Relaxed structures: CePdCd

Films of CePdCd with (10-10) faces were cut to different thicknesses. Each has the bulk's composition, and bare surfaces. The in-plane lattice was held at the bulk's, and all atoms relaxed.

CePdCd (P-62m), spin-polarized, relaxed in PBEsol:
{"group": "P-62m", "cell": {"a": 7.532, "c": 3.983}, "sites": [["Cd", "3g", 0, 0.2509, 0.5], ["Ce", "3f", 0, 0.591, 0], ["Pd", "1a", 0, 0, 0], ["Pd", "2d", "1/3", "2/3", 0.5]]}

The (10-10) surface of CePdCd (P-62m), 13.1 Å film, spin-polarized, relaxed in PBEsol:
18
Lattice="7.5276 0 0 0 3.9876 0 0 0 24.8618" pbc="T T F"
Ce 5.412 0 6.698
Pd 7.412 1.994 7.172
Cd 2.691 1.994 7.304
Pd 3.745 0 9.016
Ce 0.687 0 9.169
Cd 5.622 1.994 9.307
Cd 2.886 1.994 10.751
Pd 0.064 1.994 11.367
Ce 5.356 0 11.893
Ce 1.592 0 12.969
Pd 3.827 1.994 13.495
Cd 6.65 1.994 14.111
Cd 1.858 1.994 15.555
Ce 4.45 0 15.693
Pd 7.509 0 15.846
Cd 6.454 1.994 17.558
Pd 3.648 1.994 17.69
Ce 1.648 0 18.164
